Relaxed structures: YPtAg2

Films of YPtAg2 with (100) faces were cut to different thicknesses. Each has the bulk's composition, and bare surfaces. Indices refer to the conventional cell of the ordered crystal (I4/mmm). On the tetragonal axes of the simpler crystal in which Y and Pt aren't told apart, (100) is of the type {110}. The in-plane lattice was held at the bulk's, and all atoms relaxed.

YPtAg2 (I4/mmm), relaxed in r2SCAN+SOC:
{"group": "I4/mmm", "cell": {"a": 4.05, "c": 9.172}, "sites": [["Ag", "4d", 0, 0.5, 0.25], ["Pt", "2b", 0, 0, 0.5], ["Y", "2a", 0, 0, 0]]}

The (100) surface of YPtAg2 (I4/mmm), 4.0 Å film, relaxed in r2SCAN:
8
Lattice="9.2007 0 0 0 4.0478 0 0 0 15.0117" pbc="T T F"
Y 4.6 2.024 6.165
Ag 2.035 0 6.566
Ag 7.166 0 6.566
Pt 0 2.024 7.085
Pt 4.6 0 7.927
Ag 2.565 2.024 8.446
Ag 6.635 2.024 8.446
Y 0 0 8.846

The (100) surface of YPtAg2 (I4/mmm), 4.0 Å film, relaxed in PBEsol:
8
Lattice="9.0241 0 0 0 4.0198 0 0 0 15.0117" pbc="T T F"
Y 4.512 2.01 6.186
Ag 1.991 0 6.576
Ag 7.033 0 6.576
Pt 0 2.01 7.058
Pt 4.512 0 7.954
Ag 2.521 2.01 8.435
Ag 6.503 2.01 8.435
Y 0 0 8.826

The (100) surface of YPtAg2 (I4/mmm), 4.0 Å film, relaxed in r2SCAN+SOC:
8
Lattice="9.1725 0 0 0 4.05 0 0 0 15.0117" pbc="T T F"
Y 4.586 2.025 6.152
Ag 2.021 0 6.571
Ag 7.151 0 6.571
Pt 0 2.025 7.096
Pt 4.586 0 7.916
Ag 2.565 2.025 8.441
Ag 6.608 2.025 8.441
Y 0 0 8.86

The (100) surface of YPtAg2 (I4/mmm), 6.0 Å film, relaxed in r2SCAN:
12
Lattice="9.2007 0 0 0 4.0478 0 0 0 17.0234" pbc="T T F"
Ag 2.143 0 6.444
Ag 7.057 0 6.444
Y 4.6 2.024 6.549
Pt 0 2.024 6.577
Y 0 0 8.512
Pt 4.6 0 8.512
Ag 2.302 2.024 8.512
Ag 6.899 2.024 8.512
Pt 0 2.024 10.446
Y 4.6 2.024 10.474
Ag 2.143 0 10.579
Ag 7.057 0 10.579

The (100) surface of YPtAg2 (I4/mmm), 6.0 Å film, relaxed in PBEsol:
12
Lattice="9.0241 0 0 0 4.0198 0 0 0 17.0234" pbc="T T F"
Ag 2.108 0 6.483
Ag 6.917 0 6.483
Y 4.512 2.01 6.549
Pt 0 2.01 6.583
Y 0 0 8.512
Pt 4.512 0 8.512
Ag 2.273 2.01 8.512
Ag 6.751 2.01 8.512
Pt 0 2.01 10.44
Ag 2.108 0 10.541
Ag 6.917 0 10.541
Y 4.512 2.01 10.475

The (100) surface of YPtAg2 (I4/mmm), 6.0 Å film, relaxed in r2SCAN+SOC:
12
Lattice="9.1725 0 0 0 4.05 0 0 0 17.0234" pbc="T T F"
Ag 2.131 0 6.445
Ag 7.041 0 6.445
Y 4.586 2.025 6.55
Pt 0 2.025 6.57
Y 0 0 8.512
Pt 4.586 0 8.512
Ag 2.295 2.025 8.512
Ag 6.878 2.025 8.512
Pt 0 2.025 10.453
Y 4.586 2.025 10.474
Ag 2.131 0 10.578
Ag 7.041 0 10.578

The (100) surface of YPtAg2 (I4/mmm), 8.0 Å film, relaxed in r2SCAN:
16
Lattice="9.2007 0 0 0 4.0478 0 0 0 19.0352" pbc="T T F"
Y 4.6 2.024 6.405
Ag 2.157 0 6.457
Ag 7.044 0 6.457
Pt 0 2.024 6.693
Pt 4.6 0 8.29
Ag 2.33 2.024 8.461
Ag 6.87 2.024 8.461
Y 0 0 8.584
Y 4.6 2.024 10.451
Ag 2.27 0 10.574
Ag 6.931 0 10.574
Pt 0 2.024 10.745
Pt 4.6 0 12.342
Y 0 0 12.63
Ag 2.444 2.024 12.578
Ag 6.757 2.024 12.578

The (100) surface of YPtAg2 (I4/mmm), 8.0 Å film, relaxed in PBEsol:
16
Lattice="9.0241 0 0 0 4.0198 0 0 0 19.0352" pbc="T T F"
Y 4.512 2.01 6.43
Ag 2.109 0 6.5
Ag 6.915 0 6.5
Pt 0 2.01 6.69
Pt 4.512 0 8.31
Ag 2.286 2.01 8.48
Ag 6.739 2.01 8.48
Y 0 0 8.585
Y 4.512 2.01 10.45
Ag 2.226 0 10.555
Ag 6.798 0 10.555
Pt 0 2.01 10.726
Pt 4.512 0 12.345
Ag 2.403 2.01 12.535
Ag 6.621 2.01 12.535
Y 0 0 12.605

The (100) surface of YPtAg2 (I4/mmm), 8.0 Å film, relaxed in r2SCAN+SOC:
16
Lattice="9.1725 0 0 0 4.05 0 0 0 19.0352" pbc="T T F"
Y 4.586 2.025 6.401
Ag 2.138 0 6.461
Ag 7.034 0 6.461
Pt 0 2.025 6.688
Pt 4.586 0 8.278
Ag 2.322 2.025 8.46
Ag 6.851 2.025 8.46
Y 0 0 8.591
Y 4.586 2.025 10.444
Ag 2.264 0 10.575
Ag 6.908 0 10.575
Pt 0 2.025 10.757
Pt 4.586 0 12.348
Y 0 0 12.634
Ag 2.448 2.025 12.574
Ag 6.724 2.025 12.574
